Relaxed structures: Ge4Si

One point defect at a time was put into Ge4Si: Si vacancy; Ge-on-Si antisite; Ge vacancy (next to 4 Ge). The perfect cell has 50 atoms. Its lattice was held, and the atoms relaxed.

Ge4Si (I41/amd), relaxed in r2SCAN:
{"group": "I4_1/amd", "origin": 2, "cell": {"a": 3.979, "c": 28.037}, "sites": [["Ge", "8e", 0, 0.25, 0.1737], ["Ge", "8e", 0, 0.25, 0.7753], ["Si", "4b", 0, 0.25, 0.375]]}

Ge4Si (I41/amd), relaxed in PBEsol:
{"group": "I4_1/amd", "origin": 2, "cell": {"a": 3.98, "c": 27.994}, "sites": [["Ge", "8e", 0, 0.25, 0.1736], ["Ge", "8e", 0, 0.25, 0.7754], ["Si", "4b", 0, 0.25, 0.375]]}

Ge4Si (I41/amd), relaxed in r2SCAN+rVV10:
{"group": "I4_1/amd", "origin": 2, "cell": {"a": 3.968, "c": 27.948}, "sites": [["Ge", "8e", 0, 0.25, 0.1737], ["Ge", "8e", 0, 0.25, 0.7753], ["Si", "4b", 0, 0.25, 0.375]]}

A neutral Si vacancy in Ge4Si (I41/amd), 50-atom cell, spin-polarized, relaxed in r2SCAN:
{"group": "I-4", "cell": {"a": 8.898, "c": 28.037}, "sites": [["Ge", "4e", 0, 0, 0.0998], ["Ge", "4e", 0, 0, 0.2988], ["Ge", "4f", 0, 0.5, 0.1484], ["Ge", "4f", 0, 0.5, 0.5489], ["Ge", "8g", 0.0941, 0.8121, 0.4573], ["Ge", "8g", 0.0972, 0.2956, 0.4027], ["Ge", "8g", 0.0993, 0.3006, 0.2007], ["Ge", "8g", 0.0996, 0.2945, 0.5976], ["Ge", "8g", 0.0997, 0.8008, 0.6495], ["Ge", "8g", 0.1001, 0.3009, 0.7993], ["Ge", "8g", 0.1007, 0.8011, 0.0489], ["Ge", "8g", 0.102, 0.7989, 0.8504], ["Si", "2d", 0, 0.5, 0.75], ["Si", "8g", 0.0998, 0.8, 0.2499], ["Si", "8g", 0.1002, 0.3008, 0.0002]]}

A neutral Si vacancy in Ge4Si (I41/amd), 50-atom cell, spin-polarized, relaxed in PBEsol:
{"group": "I-4", "cell": {"a": 8.9, "c": 27.994}, "sites": [["Ge", "4e", 0, 0, 0.1023], ["Ge", "4e", 0, 0, 0.2989], ["Ge", "4f", 0, 0.5, 0.0488], ["Ge", "4f", 0, 0.5, 0.6502], ["Ge", "8g", 0.0903, 0.3203, 0.2097], ["Ge", "8g", 0.0956, 0.7943, 0.1534], ["Ge", "8g", 0.099, 0.8008, 0.9506], ["Ge", "8g", 0.0995, 0.7927, 0.3469], ["Ge", "8g", 0.0998, 0.801, 0.5495], ["Ge", "8g", 0.0999, 0.3009, 0.3993], ["Ge", "8g", 0.1003, 0.3005, 0.7988], ["Ge", "8g", 0.103, 0.2984, 0.6007], ["Si", "2b", 0, 0, 0.5], ["Si", "8g", 0.0998, 0.3, 0.9998], ["Si", "8g", 0.1022, 0.8014, 0.7504]]}

A neutral Si vacancy in Ge4Si (I41/amd), 50-atom cell, spin-polarized, relaxed in r2SCAN+rVV10:
{"group": "I-4", "cell": {"a": 8.872, "c": 27.948}, "sites": [["Ge", "4e", 0, 0, 0.1019], ["Ge", "4e", 0, 0, 0.299], ["Ge", "4f", 0, 0.5, 0.0488], ["Ge", "4f", 0, 0.5, 0.6502], ["Ge", "8g", 0.0928, 0.3147, 0.2081], ["Ge", "8g", 0.0968, 0.7951, 0.1529], ["Ge", "8g", 0.0992, 0.8008, 0.9506], ["Ge", "8g", 0.0996, 0.7938, 0.3473], ["Ge", "8g", 0.0996, 0.3009, 0.3995], ["Ge", "8g", 0.1, 0.801, 0.5494], ["Ge", "8g", 0.1005, 0.301, 0.7989], ["Ge", "8g", 0.1024, 0.2988, 0.6005], ["Si", "2b", 0, 0, 0.5], ["Si", "8g", 0.0998, 0.3, 0.9998], ["Si", "8g", 0.1008, 0.801, 0.7502]]}

A neutral Ge-on-Si antisite in Ge4Si (I41/amd), 50-atom cell, relaxed in r2SCAN:
{"group": "I-4", "cell": {"a": 8.898, "c": 28.037}, "sites": [["Ge", "2b", 0, 0, 0.5], ["Ge", "4e", 0, 0, 0.0997], ["Ge", "4e", 0, 0, 0.2987], ["Ge", "4f", 0, 0.5, 0.1507], ["Ge", "4f", 0, 0.5, 0.5487], ["Ge", "8g", 0.0995, 0.8001, 0.8495], ["Ge", "8g", 0.0999, 0.8001, 0.6504], ["Ge", "8g", 0.1002, 0.2999, 0.2014], ["Ge", "8g", 0.1002, 0.3007, 0.5999], ["Ge", "8g", 0.1003, 0.3006, 0.4001], ["Ge", "8g", 0.1003, 0.3, 0.7986], ["Ge", "8g", 0.1006, 0.8003, 0.0487], ["Ge", "8g", 0.1016, 0.7967, 0.4505], ["Si", "2d", 0, 0.5, 0.75], ["Si", "8g", 0.0989, 0.2998, 0], ["Si", "8g", 0.1, 0.8, 0.25]]}

A neutral Ge-on-Si antisite in Ge4Si (I41/amd), 50-atom cell, relaxed in PBEsol:
{"group": "I-4", "cell": {"a": 8.9, "c": 27.994}, "sites": [["Ge", "2c", 0, 0.5, 0.25], ["Ge", "4e", 0, 0, 0.0993], ["Ge", "4e", 0, 0, 0.2986], ["Ge", "4f", 0, 0.5, 0.0486], ["Ge", "4f", 0, 0.5, 0.6503], ["Ge", "8g", 0.0995, 0.3001, 0.5994], ["Ge", "8g", 0.0999, 0.3001, 0.4004], ["Ge", "8g", 0.1002, 0.7999, 0.9515], ["Ge", "8g", 0.1002, 0.8008, 0.3499], ["Ge", "8g", 0.1003, 0.8007, 0.1501], ["Ge", "8g", 0.1003, 0.8, 0.5485], ["Ge", "8g", 0.1007, 0.3003, 0.7987], ["Ge", "8g", 0.1017, 0.2965, 0.2005], ["Si", "2b", 0, 0, 0.5], ["Si", "8g", 0.0988, 0.7998, 0.75], ["Si", "8g", 0.1, 0.3, 0]]}

A neutral Ge-on-Si antisite in Ge4Si (I41/amd), 50-atom cell, relaxed in r2SCAN+rVV10:
{"group": "I-4", "cell": {"a": 8.872, "c": 27.948}, "sites": [["Ge", "2c", 0, 0.5, 0.25], ["Ge", "4e", 0, 0, 0.0993], ["Ge", "4e", 0, 0, 0.2987], ["Ge", "4f", 0, 0.5, 0.0487], ["Ge", "4f", 0, 0.5, 0.6503], ["Ge", "8g", 0.0995, 0.3001, 0.5995], ["Ge", "8g", 0.0999, 0.3001, 0.4004], ["Ge", "8g", 0.1002, 0.7999, 0.9514], ["Ge", "8g", 0.1002, 0.8007, 0.3499], ["Ge", "8g", 0.1003, 0.8006, 0.1501], ["Ge", "8g", 0.1003, 0.8, 0.5486], ["Ge", "8g", 0.1006, 0.3003, 0.7987], ["Ge", "8g", 0.1016, 0.2967, 0.2005], ["Si", "2b", 0, 0, 0.5], ["Si", "8g", 0.0989, 0.7998, 0.75], ["Si", "8g", 0.1, 0.3, 0]]}

A neutral Ge vacancy (next to 4 Ge) in Ge4Si (I41/amd), 50-atom cell, relaxed in r2SCAN:
49
Lattice="-3.9795 -7.959 0 7.959 -3.9795 0 -1.9897 5.9692 14.0186" pbc="T T T"
Ge 1.975 -7.961 1.341
Ge 5.984 -3.977 1.341
Ge -1.99 -7.959 1.365
Ge -2.019 -3.977 1.364
Ge 2.019 -3.982 1.364
Ge 0.004 -7.966 2.794
Ge 3.961 -7.961 2.795
Ge 0 -3.979 2.765
Ge 3.998 -3.977 2.795
Ge -0.004 0.007 2.794
Ge -3.989 -5.971 4.229
Ge 0 -5.955 4.204
Ge 3.979 -5.969 4.209
Ge 0 -2.004 4.204
Ge 3.989 -1.988 4.229
Ge 1.993 -5.943 5.639
Ge -1.993 -2.016 5.639
Ge -1.979 -5.973 5.655
Ge 1.979 -1.986 5.655
Ge 5.969 -1.99 5.67
Si 1.988 -7.923 7
Si -1.99 -3.995 7.033
Si 1.99 -3.964 7.033
Si -1.988 -0.036 7
Si 1.99 0 7.031
Ge -4.004 -3.99 8.388
Ge 0 -3.979 8.406
Ge 4.004 -3.968 8.388
Ge -0.019 0.022 8.391
Ge 3.998 -0.022 8.391
Ge -0.073 -5.99 9.817
Ge -3.979 -1.99 9.804
Ge 0.073 -1.969 9.817
Ge 4.349 -2.004 9.856
Ge -0.369 2.004 9.856
Ge 1.962 -6.097 11.244
Ge 2.17 -2.009 11.195
Ge -1.962 -1.862 11.244
Ge 1.81 2.009 11.195
Ge 2.013 -4.027 12.638
Ge -2.013 -3.932 12.638
Ge 1.99 0 12.639
Ge -1.996 0.244 12.62
Ge -1.983 3.736 12.62
Si 0 -3.979 13.98
Si -3.966 0.005 14.014
Si -0.011 0.016 13.993
Si 3.991 -0.016 13.993
Si -0.013 3.974 14.014

A neutral Ge vacancy (next to 4 Ge) in Ge4Si (I41/amd), 50-atom cell, relaxed in PBEsol:
49
Lattice="-3.98 -7.9601 0 7.9601 -3.98 0 -1.99 5.9701 13.997" pbc="T T T"
Ge -1.99 -7.96 1.322
Ge 1.971 -7.952 1.327
Ge -2.008 -3.98 1.345
Ge 2.008 -3.98 1.345
Ge 5.989 -3.988 1.327
Ge -0.003 -7.968 2.777
Ge 3.967 -7.958 2.778
Ge 0 -3.98 2.765
Ge 3.993 -3.982 2.778
Ge 0.003 0.007 2.777
Ge -3.987 -5.972 4.218
Ge 0.002 -5.962 4.202
Ge 3.98 -5.97 4.205
Ge -0.002 -1.998 4.202
Ge 3.987 -1.988 4.218
Ge 1.999 -5.952 5.648
Ge -1.999 -2.008 5.648
Ge -1.977 -5.979 5.656
Ge 1.977 -1.982 5.656
Ge 5.97 -1.99 5.662
Si 1.987 -7.94 7.012
Si -2.003 -3.999 7.032
Si 2.003 -3.961 7.032
Si -1.987 -0.02 7.012
Si 1.99 0 7.049
Ge -4.013 -4.023 8.412
Ge 0 -3.98 8.381
Ge 4.013 -3.937 8.412
Ge -0.023 0.049 8.414
Ge 4.003 -0.049 8.414
Ge -0.055 -5.986 9.793
Ge -3.98 -1.99 9.781
Ge 0.055 -1.975 9.793
Ge 4.364 -1.995 9.964
Ge -0.384 1.995 9.964
Ge 1.968 -6.065 11.219
Ge 2.134 -2.002 11.17
Ge -1.968 -1.895 11.219
Ge 1.846 2.002 11.17
Ge -1.984 0.255 12.5
Ge -1.996 3.725 12.5
Ge -2.006 -3.953 12.62
Ge 2.006 -4.007 12.62
Ge 1.99 0 12.619
Si -3.945 0.018 13.948
Si -0.024 0.026 13.945
Si 4.004 -0.026 13.945
Si -0.035 3.962 13.948
Si 0 -3.98 13.966

A neutral Ge vacancy (next to 4 Ge) in Ge4Si (I41/amd), 50-atom cell, relaxed in r2SCAN+rVV10:
49
Lattice="-3.9675 -7.9351 0 7.9351 -3.9675 0 -1.9838 5.9513 13.9739" pbc="T T T"
Ge 1.966 -7.937 1.334
Ge 5.969 -3.965 1.334
Ge -1.984 -7.935 1.361
Ge -2.016 -3.965 1.359
Ge 2.016 -3.97 1.359
Ge 0.003 -7.944 2.786
Ge 3.946 -7.937 2.785
Ge 0 -3.968 2.753
Ge 3.989 -3.965 2.785
Ge -0.003 0.008 2.786
Ge -3.977 -5.952 4.217
Ge 3.968 -5.951 4.195
Ge 0 -5.936 4.189
Ge 0 -1.999 4.189
Ge 3.977 -1.983 4.217
Ge -1.971 -5.955 5.637
Ge 1.987 -5.922 5.62
Ge -1.987 -2.013 5.62
Ge 1.971 -1.98 5.637
Ge 5.951 -1.984 5.655
Si 1.982 -7.896 6.978
Si -1.985 -3.985 7.014
Si 1.985 -3.95 7.014
Si -1.982 -0.039 6.978
Si 1.984 0 7.013
Ge -3.994 -3.981 8.365
Ge 0 -3.968 8.383
Ge 3.994 -3.954 8.365
Ge -0.02 0.026 8.37
Ge 3.987 -0.026 8.37
Ge -0.081 -5.973 9.789
Ge -3.968 -1.984 9.775
Ge 0.081 -1.962 9.789
Ge 4.367 -1.999 9.834
Ge -0.399 1.999 9.834
Ge 1.953 -6.09 11.209
Ge 2.177 -2.005 11.158
Ge -1.953 -1.845 11.209
Ge 1.79 2.005 11.158
Ge 2.009 -4.02 12.595
Ge -2.009 -3.915 12.595
Ge 1.984 0 12.597
Ge -1.991 0.272 12.567
Ge -1.976 3.696 12.567
Si 0 -3.968 13.931
Si -0.015 0.017 13.945
Si 3.982 -0.017 13.945
Si -3.951 0.005 13.967
Si -0.017 3.962 13.967
